Relaxed structures: LaYRh2In4

Hydrostatic pressure was applied to LaYRh2In4. The atoms and the lattice relaxed at each pressure.

LaYRh2In4 (C2/m), relaxed in r2SCAN (VASP) (doubtful):
{"group": "C2/m", "cell": {"a": 10.11, "b": 4.467, "c": 15.923, "beta": 90.0}, "sites": [["In", "4i", 0.1437, 0.5, 0.0245], ["In", "4i", 0.1453, 0.5, 0.2185], ["In", "4i", 0.1489, 0.5, 0.7319], ["In", "4i", 0.1509, 0.5, 0.526], ["La", "4i", 0.0602, 0, 0.3707], ["Rh", "4i", 0.207, 0, 0.628], ["Rh", "4i", 0.2109, 0, 0.1213], ["Y", "4i", 0.0691, 0, 0.8807]]}

LaYRh2In4 (C2/m), relaxed in PBEsol (Quantum ESPRESSO):
{"group": "C2/m", "cell": {"a": 10.03, "b": 4.409, "c": 15.72, "beta": 90.02}, "sites": [["In", "4i", 0.143, 0.5, 0.0244], ["In", "4i", 0.1442, 0.5, 0.2191], ["In", "4i", 0.1472, 0.5, 0.7311], ["In", "4i", 0.1489, 0.5, 0.526], ["La", "4i", 0.0624, 0, 0.3713], ["Rh", "4i", 0.2088, 0, 0.6279], ["Rh", "4i", 0.2112, 0, 0.1216], ["Y", "4i", 0.0697, 0, 0.8798]]}

LaYRh2In4 (C2/m), relaxed in optPBE-vdW (VASP):
{"group": "C2/m", "cell": {"a": 10.212, "b": 4.424, "c": 16.323, "beta": 90.01}, "sites": [["In", "4i", 0.143, 0.5, 0.024], ["In", "4i", 0.1443, 0.5, 0.2188], ["In", "4i", 0.1469, 0.5, 0.732], ["In", "4i", 0.1486, 0.5, 0.5259], ["La", "4i", 0.0627, 0, 0.3708], ["Rh", "4i", 0.2137, 0, 0.6279], ["Rh", "4i", 0.2149, 0, 0.1215], ["Y", "4i", 0.069, 0, 0.8804]]}

LaYRh2In4 (C2/m), at 1.5 GPa, relaxed in r2SCAN (VASP):
{"group": "C2/m", "cell": {"a": 10.057, "b": 4.451, "c": 15.803, "beta": 90.0}, "sites": [["In", "4i", 0.1431, 0.5, 0.0245], ["In", "4i", 0.1446, 0.5, 0.2186], ["In", "4i", 0.1481, 0.5, 0.7317], ["In", "4i", 0.1501, 0.5, 0.526], ["La", "4i", 0.061, 0, 0.3709], ["Rh", "4i", 0.207, 0, 0.628], ["Rh", "4i", 0.2105, 0, 0.1214], ["Y", "4i", 0.0697, 0, 0.8804]]}

LaYRh2In4 (C2/m), at 1.5 GPa, relaxed in PBEsol (Quantum ESPRESSO):
{"group": "C2/m", "cell": {"a": 9.982, "b": 4.395, "c": 15.606, "beta": 90.02}, "sites": [["In", "4i", 0.1424, 0.5, 0.0244], ["In", "4i", 0.1436, 0.5, 0.2192], ["In", "4i", 0.1465, 0.5, 0.731], ["In", "4i", 0.1481, 0.5, 0.526], ["La", "4i", 0.0631, 0, 0.3715], ["Rh", "4i", 0.2085, 0, 0.6279], ["Rh", "4i", 0.2107, 0, 0.1217], ["Y", "4i", 0.0702, 0, 0.8797]]}

LaYRh2In4 (C2/m), at 1.5 GPa, relaxed in optPBE-vdW (VASP):
{"group": "C2/m", "cell": {"a": 10.154, "b": 4.415, "c": 16.155, "beta": 90.01}, "sites": [["In", "4i", 0.1423, 0.5, 0.024], ["In", "4i", 0.1436, 0.5, 0.2189], ["In", "4i", 0.1463, 0.5, 0.7319], ["In", "4i", 0.1479, 0.5, 0.5259], ["La", "4i", 0.0632, 0, 0.3709], ["Rh", "4i", 0.213, 0, 0.6279], ["Rh", "4i", 0.214, 0, 0.1216], ["Y", "4i", 0.0695, 0, 0.8802]]}

LaYRh2In4 (C2/m), at 3 GPa, relaxed in r2SCAN (VASP):
{"group": "C2/m", "cell": {"a": 10.012, "b": 4.435, "c": 15.696, "beta": 90.01}, "sites": [["In", "4i", 0.1426, 0.5, 0.0245], ["In", "4i", 0.144, 0.5, 0.2188], ["In", "4i", 0.1473, 0.5, 0.7316], ["In", "4i", 0.1493, 0.5, 0.5259], ["La", "4i", 0.0619, 0, 0.3711], ["Rh", "4i", 0.2068, 0, 0.628], ["Rh", "4i", 0.2102, 0, 0.1215], ["Y", "4i", 0.0701, 0, 0.8802]]}

LaYRh2In4 (C2/m), at 3 GPa, relaxed in PBEsol (Quantum ESPRESSO):
{"group": "C2/m", "cell": {"a": 9.937, "b": 4.381, "c": 15.501, "beta": 90.02}, "sites": [["In", "4i", 0.1418, 0.5, 0.0244], ["In", "4i", 0.1431, 0.5, 0.2193], ["In", "4i", 0.1459, 0.5, 0.7309], ["In", "4i", 0.1475, 0.5, 0.5259], ["La", "4i", 0.0636, 0, 0.3716], ["Rh", "4i", 0.2082, 0, 0.6279], ["Rh", "4i", 0.2103, 0, 0.1217], ["Y", "4i", 0.0706, 0, 0.8795]]}

LaYRh2In4 (C2/m), at 3 GPa, relaxed in optPBE-vdW (VASP):
{"group": "C2/m", "cell": {"a": 10.1, "b": 4.404, "c": 16.017, "beta": 90.01}, "sites": [["In", "4i", 0.1418, 0.5, 0.0241], ["In", "4i", 0.1431, 0.5, 0.219], ["In", "4i", 0.1457, 0.5, 0.7317], ["In", "4i", 0.1473, 0.5, 0.5259], ["La", "4i", 0.0637, 0, 0.3711], ["Rh", "4i", 0.2122, 0, 0.6279], ["Rh", "4i", 0.2133, 0, 0.1216], ["Y", "4i", 0.0699, 0, 0.88]]}

LaYRh2In4 (C2/m), at 4.5 GPa, relaxed in r2SCAN (VASP) (doubtful):
{"group": "C2/m", "cell": {"a": 9.966, "b": 4.422, "c": 15.592, "beta": 90.0}, "sites": [["In", "4i", 0.142, 0.5, 0.0245], ["In", "4i", 0.1434, 0.5, 0.2189], ["In", "4i", 0.1468, 0.5, 0.7315], ["In", "4i", 0.1487, 0.5, 0.5259], ["La", "4i", 0.0624, 0, 0.3712], ["Rh", "4i", 0.2066, 0, 0.628], ["Rh", "4i", 0.2097, 0, 0.1215], ["Y", "4i", 0.0706, 0, 0.88]]}

LaYRh2In4 (C2/m), at 4.5 GPa, relaxed in PBEsol (Quantum ESPRESSO):
{"group": "C2/m", "cell": {"a": 9.895, "b": 4.368, "c": 15.401, "beta": 90.02}, "sites": [["In", "4i", 0.1414, 0.5, 0.0244], ["In", "4i", 0.1426, 0.5, 0.2194], ["In", "4i", 0.1453, 0.5, 0.7309], ["In", "4i", 0.147, 0.5, 0.5259], ["La", "4i", 0.0641, 0, 0.3717], ["Rh", "4i", 0.2079, 0, 0.6279], ["Rh", "4i", 0.2099, 0, 0.1217], ["Y", "4i", 0.071, 0, 0.8794]]}

LaYRh2In4 (C2/m), at 4.5 GPa, relaxed in optPBE-vdW (VASP):
{"group": "C2/m", "cell": {"a": 10.053, "b": 4.394, "c": 15.878, "beta": 90.01}, "sites": [["In", "4i", 0.1412, 0.5, 0.0241], ["In", "4i", 0.1424, 0.5, 0.2191], ["In", "4i", 0.1452, 0.5, 0.7316], ["In", "4i", 0.1468, 0.5, 0.5259], ["La", "4i", 0.0641, 0, 0.3713], ["Rh", "4i", 0.2117, 0, 0.6279], ["Rh", "4i", 0.2125, 0, 0.1216], ["Y", "4i", 0.0705, 0, 0.8798]]}
